Relaxed structures: Nb3Ru5Ni4

Biaxial strain was applied to Nb3Ru5Ni4 in the (100) plane. Positive strain is tensile. The atoms and the rest of the lattice relaxed, so that the only stress is the imposed one.

Nb3Ru5Ni4 (Pmmm), relaxed in r2SCAN+rVV10+SOC:
{"group": "Pmmm", "cell": {"a": 3.788, "b": 3.818, "c": 11.055}, "sites": [["Nb", "1a", 0, 0, 0], ["Nb", "2q", 0, 0, 0.3363], ["Ni", "1f", 0.5, 0.5, 0], ["Ni", "1g", 0, 0.5, 0.5], ["Ni", "2t", 0.5, 0.5, 0.3375], ["Ru", "1d", 0.5, 0, 0.5], ["Ru", "2r", 0, 0.5, 0.169], ["Ru", "2s", 0.5, 0, 0.1702]]}

Nb3Ru5Ni4 (Pmmm), relaxed in HISS:
{"group": "Pmmm", "cell": {"a": 3.776, "b": 3.812, "c": 10.931}, "sites": [["Nb", "1a", 0, 0, 0], ["Nb", "2q", 0, 0, 0.3355], ["Ni", "1f", 0.5, 0.5, 0], ["Ni", "1g", 0, 0.5, 0.5], ["Ni", "2t", 0.5, 0.5, 0.3376], ["Ru", "1d", 0.5, 0, 0.5], ["Ru", "2r", 0, 0.5, 0.1686], ["Ru", "2s", 0.5, 0, 0.1703]]}

Nb3Ru5Ni4 (Pmmm), -1% biaxial strain in the (100) plane, relaxed in r2SCAN:
{"group": "Pmmm", "cell": {"a": 3.792, "b": 3.839, "c": 10.967}, "sites": [["Nb", "1a", 0, 0, 0], ["Nb", "2q", 0, 0, 0.3363], ["Ni", "1d", 0.5, 0, 0.5], ["Ni", "1f", 0.5, 0.5, 0], ["Ni", "2t", 0.5, 0.5, 0.3373], ["Ru", "1g", 0, 0.5, 0.5], ["Ru", "2r", 0, 0.5, 0.1703], ["Ru", "2s", 0.5, 0, 0.169]]}

Nb3Ru5Ni4 (Pmmm), -1% biaxial strain in the (100) plane, relaxed in PBEsol:
{"group": "Pmmm", "cell": {"a": 3.764, "b": 3.816, "c": 10.953}, "sites": [["Nb", "1a", 0, 0, 0], ["Nb", "2q", 0, 0, 0.3366], ["Ni", "1d", 0.5, 0, 0.5], ["Ni", "1f", 0.5, 0.5, 0], ["Ni", "2t", 0.5, 0.5, 0.3368], ["Ru", "1g", 0, 0.5, 0.5], ["Ru", "2r", 0, 0.5, 0.1702], ["Ru", "2s", 0.5, 0, 0.169]]}

Nb3Ru5Ni4 (Pmmm), -1% biaxial strain in the (100) plane, relaxed in r2SCAN+rVV10+SOC:
{"group": "Pmmm", "cell": {"a": 3.78, "b": 3.828, "c": 10.944}, "sites": [["Nb", "1a", 0, 0, 0], ["Nb", "2q", 0, 0, 0.3365], ["Ni", "1d", 0.5, 0, 0.5], ["Ni", "1f", 0.5, 0.5, 0], ["Ni", "2t", 0.5, 0.5, 0.3375], ["Ru", "1g", 0, 0.5, 0.5], ["Ru", "2r", 0, 0.5, 0.1703], ["Ru", "2s", 0.5, 0, 0.169]]}

Nb3Ru5Ni4 (Pmmm), -1% biaxial strain in the (100) plane, relaxed in HISS:
{"group": "Pmmm", "cell": {"a": 3.774, "b": 3.812, "c": 10.821}, "sites": [["Nb", "1a", 0, 0, 0], ["Nb", "2q", 0, 0, 0.3357], ["Ni", "1d", 0.5, 0, 0.5], ["Ni", "1f", 0.5, 0.5, 0], ["Ni", "2t", 0.5, 0.5, 0.3376], ["Ru", "1g", 0, 0.5, 0.5], ["Ru", "2r", 0, 0.5, 0.1705], ["Ru", "2s", 0.5, 0, 0.1687]]}

Nb3Ru5Ni4 (Pmmm), -1% biaxial strain in the (100) plane, relaxed in HSE06:
{"group": "Pmmm", "cell": {"a": 3.786, "b": 3.826, "c": 10.866}, "sites": [["Nb", "1a", 0, 0, 0], ["Nb", "2q", 0, 0, 0.3356], ["Ni", "1d", 0.5, 0, 0.5], ["Ni", "1f", 0.5, 0.5, 0], ["Ni", "2t", 0.5, 0.5, 0.337], ["Ru", "1g", 0, 0.5, 0.5], ["Ru", "2r", 0, 0.5, 0.1704], ["Ru", "2s", 0.5, 0, 0.1687]]}

Nb3Ru5Ni4 (Pmmm), -2% biaxial strain in the (100) plane, relaxed in r2SCAN:
{"group": "Pmmm", "cell": {"a": 3.754, "b": 3.879, "c": 10.856}, "sites": [["Nb", "1a", 0, 0, 0], ["Nb", "2q", 0, 0, 0.3364], ["Ni", "1d", 0.5, 0, 0.5], ["Ni", "1f", 0.5, 0.5, 0], ["Ni", "2t", 0.5, 0.5, 0.3373], ["Ru", "1g", 0, 0.5, 0.5], ["Ru", "2r", 0, 0.5, 0.1704], ["Ru", "2s", 0.5, 0, 0.1691]]}

Nb3Ru5Ni4 (Pmmm), -2% biaxial strain in the (100) plane, relaxed in PBEsol:
{"group": "Pmmm", "cell": {"a": 3.726, "b": 3.856, "c": 10.842}, "sites": [["Nb", "1a", 0, 0, 0], ["Nb", "2q", 0, 0, 0.3367], ["Ni", "1d", 0.5, 0, 0.5], ["Ni", "1f", 0.5, 0.5, 0], ["Ni", "2t", 0.5, 0.5, 0.3368], ["Ru", "1g", 0, 0.5, 0.5], ["Ru", "2r", 0, 0.5, 0.1703], ["Ru", "2s", 0.5, 0, 0.169]]}

Nb3Ru5Ni4 (Pmmm), -2% biaxial strain in the (100) plane, relaxed in r2SCAN+rVV10+SOC:
{"group": "Pmmm", "cell": {"a": 3.742, "b": 3.867, "c": 10.834}, "sites": [["Nb", "1a", 0, 0, 0], ["Nb", "2q", 0, 0, 0.3366], ["Ni", "1d", 0.5, 0, 0.5], ["Ni", "1f", 0.5, 0.5, 0], ["Ni", "2t", 0.5, 0.5, 0.3374], ["Ru", "1g", 0, 0.5, 0.5], ["Ru", "2r", 0, 0.5, 0.1704], ["Ru", "2s", 0.5, 0, 0.1691]]}

Nb3Ru5Ni4 (Pmmm), -2% biaxial strain in the (100) plane, relaxed in HISS:
{"group": "Pmmm", "cell": {"a": 3.735, "b": 3.849, "c": 10.712}, "sites": [["Nb", "1a", 0, 0, 0], ["Nb", "2q", 0, 0, 0.336], ["Ni", "1d", 0.5, 0, 0.5], ["Ni", "1f", 0.5, 0.5, 0], ["Ni", "2t", 0.5, 0.5, 0.3375], ["Ru", "1g", 0, 0.5, 0.5], ["Ru", "2r", 0, 0.5, 0.1708], ["Ru", "2s", 0.5, 0, 0.1688]]}

Nb3Ru5Ni4 (Pmmm), -2% biaxial strain in the (100) plane, relaxed in HSE06:
{"group": "Pmmm", "cell": {"a": 3.747, "b": 3.863, "c": 10.756}, "sites": [["Nb", "1a", 0, 0, 0], ["Nb", "2q", 0, 0, 0.3359], ["Ni", "1d", 0.5, 0, 0.5], ["Ni", "1f", 0.5, 0.5, 0], ["Ni", "2t", 0.5, 0.5, 0.337], ["Ru", "1g", 0, 0.5, 0.5], ["Ru", "2r", 0, 0.5, 0.1707], ["Ru", "2s", 0.5, 0, 0.1688]]}

Nb3Ru5Ni4 (Pmmm), -3% biaxial strain in the (100) plane, relaxed in r2SCAN:
{"group": "Pmmm", "cell": {"a": 3.716, "b": 3.919, "c": 10.745}, "sites": [["Nb", "1a", 0, 0, 0], ["Nb", "2q", 0, 0, 0.3366], ["Ni", "1d", 0.5, 0, 0.5], ["Ni", "1f", 0.5, 0.5, 0], ["Ni", "2t", 0.5, 0.5, 0.3372], ["Ru", "1g", 0, 0.5, 0.5], ["Ru", "2r", 0, 0.5, 0.1706], ["Ru", "2s", 0.5, 0, 0.1691]]}

Nb3Ru5Ni4 (Pmmm), -3% biaxial strain in the (100) plane, relaxed in PBEsol:
{"group": "Pmmm", "cell": {"a": 3.688, "b": 3.896, "c": 10.731}, "sites": [["Nb", "1a", 0, 0, 0], ["Nb", "2q", 0, 0, 0.3369], ["Ni", "1d", 0.5, 0, 0.5], ["Ni", "1f", 0.5, 0.5, 0], ["Ni", "2t", 0.5, 0.5, 0.3367], ["Ru", "1g", 0, 0.5, 0.5], ["Ru", "2r", 0, 0.5, 0.1704], ["Ru", "2s", 0.5, 0, 0.1691]]}

Nb3Ru5Ni4 (Pmmm), -3% biaxial strain in the (100) plane, relaxed in r2SCAN+rVV10+SOC:
{"group": "Pmmm", "cell": {"a": 3.704, "b": 3.907, "c": 10.723}, "sites": [["Nb", "1a", 0, 0, 0], ["Nb", "2q", 0, 0, 0.3367], ["Ni", "1d", 0.5, 0, 0.5], ["Ni", "1f", 0.5, 0.5, 0], ["Ni", "2t", 0.5, 0.5, 0.3373], ["Ru", "1g", 0, 0.5, 0.5], ["Ru", "2r", 0, 0.5, 0.1706], ["Ru", "2s", 0.5, 0, 0.1691]]}

Nb3Ru5Ni4 (Pmmm), -3% biaxial strain in the (100) plane, relaxed in HISS:
{"group": "Pmmm", "cell": {"a": 3.697, "b": 3.885, "c": 10.603}, "sites": [["Nb", "1a", 0, 0, 0], ["Nb", "2q", 0, 0, 0.3363], ["Ni", "1d", 0.5, 0, 0.5], ["Ni", "1f", 0.5, 0.5, 0], ["Ni", "2t", 0.5, 0.5, 0.3375], ["Ru", "1g", 0, 0.5, 0.5], ["Ru", "2r", 0, 0.5, 0.171], ["Ru", "2s", 0.5, 0, 0.1689]]}

Nb3Ru5Ni4 (Pmmm), -3% biaxial strain in the (100) plane, relaxed in HSE06:
{"group": "Pmmm", "cell": {"a": 3.709, "b": 3.9, "c": 10.646}, "sites": [["Nb", "1a", 0, 0, 0], ["Nb", "2q", 0, 0, 0.3362], ["Ni", "1d", 0.5, 0, 0.5], ["Ni", "1f", 0.5, 0.5, 0], ["Ni", "2t", 0.5, 0.5, 0.3369], ["Ru", "1g", 0, 0.5, 0.5], ["Ru", "2r", 0, 0.5, 0.1709], ["Ru", "2s", 0.5, 0, 0.1689]]}

Nb3Ru5Ni4 (Pmmm), -3% biaxial strain in the (100) plane, other dimensions held, relaxed in r2SCAN:
{"group": "Pmmm", "cell": {"a": 3.716, "b": 3.8, "c": 10.745}, "sites": [["Nb", "1a", 0, 0, 0], ["Nb", "2q", 0, 0, 0.337], ["Ni", "1d", 0.5, 0, 0.5], ["Ni", "1f", 0.5, 0.5, 0], ["Ni", "2t", 0.5, 0.5, 0.3378], ["Ru", "1g", 0, 0.5, 0.5], ["Ru", "2r", 0, 0.5, 0.1705], ["Ru", "2s", 0.5, 0, 0.1692]]}

Nb3Ru5Ni4 (Pmmm), -3% biaxial strain in the (100) plane, other dimensions held, relaxed in PBEsol:
{"group": "Pmmm", "cell": {"a": 3.688, "b": 3.777, "c": 10.731}, "sites": [["Nb", "1a", 0, 0, 0], ["Nb", "2q", 0, 0, 0.3372], ["Ni", "1d", 0.5, 0, 0.5], ["Ni", "1f", 0.5, 0.5, 0], ["Ni", "2t", 0.5, 0.5, 0.3373], ["Ru", "1g", 0, 0.5, 0.5], ["Ru", "2r", 0, 0.5, 0.1704], ["Ru", "2s", 0.5, 0, 0.1691]]}

Nb3Ru5Ni4 (Pmmm), -3% biaxial strain in the (100) plane, other dimensions held, relaxed in r2SCAN+rVV10+SOC:
{"group": "Pmmm", "cell": {"a": 3.704, "b": 3.788, "c": 10.723}, "sites": [["Nb", "1a", 0, 0, 0], ["Nb", "2q", 0, 0, 0.3371], ["Ni", "1d", 0.5, 0, 0.5], ["Ni", "1f", 0.5, 0.5, 0], ["Ni", "2t", 0.5, 0.5, 0.3379], ["Ru", "1g", 0, 0.5, 0.5], ["Ru", "2r", 0, 0.5, 0.1705], ["Ru", "2s", 0.5, 0, 0.1692]]}

Nb3Ru5Ni4 (Pmmm), -3% biaxial strain in the (100) plane, other dimensions held, relaxed in HISS:
{"group": "Pmmm", "cell": {"a": 3.697, "b": 3.776, "c": 10.603}, "sites": [["Nb", "1a", 0, 0, 0], ["Nb", "2q", 0, 0, 0.3365], ["Ni", "1d", 0.5, 0, 0.5], ["Ni", "1f", 0.5, 0.5, 0], ["Ni", "2t", 0.5, 0.5, 0.3379], ["Ru", "1g", 0, 0.5, 0.5], ["Ru", "2r", 0, 0.5, 0.1707], ["Ru", "2s", 0.5, 0, 0.1689]]}

Nb3Ru5Ni4 (Pmmm), -3% biaxial strain in the (100) plane, other dimensions held, relaxed in HSE06:
{"group": "Pmmm", "cell": {"a": 3.709, "b": 3.788, "c": 10.646}, "sites": [["Nb", "1a", 0, 0, 0], ["Nb", "2q", 0, 0, 0.3365], ["Ni", "1d", 0.5, 0, 0.5], ["Ni", "1f", 0.5, 0.5, 0], ["Ni", "2t", 0.5, 0.5, 0.3375], ["Ru", "1g", 0, 0.5, 0.5], ["Ru", "2r", 0, 0.5, 0.1706], ["Ru", "2s", 0.5, 0, 0.1689]]}
